Computed properties of ScRuB (P-62m)

The starting structure is that of ScIrP (P-62m), with Ir replaced by Ru and P replaced by B.

PBEsol: plane-wave DFT (VASP), gave the structure
PET-MAD-S 1.6: machine-learned potential, relaxed for itself

Computing times, on virtual CPUs of a shared server
Method | k-points | One run
PBEsol (VASP) | 5×5×9 | 91 s on 1 CPU
r2SCAN (VASP) | 5×5×9 | 2 min on 2 CPUs
PET-MAD-S 1.6 | n/a | under 1 s on 1 CPU
One run is the wall time to compute the 9-atom cell from scratch, at fixed geometry with those k-points, plus any analysis of its bands, orbitals and charges, which differs between methods.

The density of states is a broadened average over interpolated bands, and can be 20% or more from the value at the Fermi level itself.

data_ScRuB
_symmetry_space_group_name_H-M 'P-62m'
_symmetry_Int_Tables_number 189
_cell_length_a 6.409
_cell_length_b 6.409
_cell_length_c 3.175
_cell_angle_alpha 90
_cell_angle_beta 90
_cell_angle_gamma 120
loop_
_atom_site_label
_atom_site_fract_x
_atom_site_fract_y
_atom_site_fract_z
B1 0.3333 0.6667 0
B2 0 0 0.5
Sc1 0 0.3966 0.5
Ru1 0 0.7482 0

At 0 K, PET-MAD-S 1.6 finds no imaginary vibration in a supercell of 18 atoms.

Property | Method and value
Formation energy (eV/atom) | PBEsol gives −0.543, PET-MAD-S 1.6 gives −0.648
Volume per atom (Å³) | PBEsol gives 12.55, PET-MAD-S 1.6 gives 12.97
Bulk modulus (GPa) | PET-MAD-S 1.6 gives 180
Density of states at E_F (states/eV per atom) | PBEsol gives 0.77

It has no band gap in PBEsol, and the states at the Fermi level are mainly Ru d and Sc d.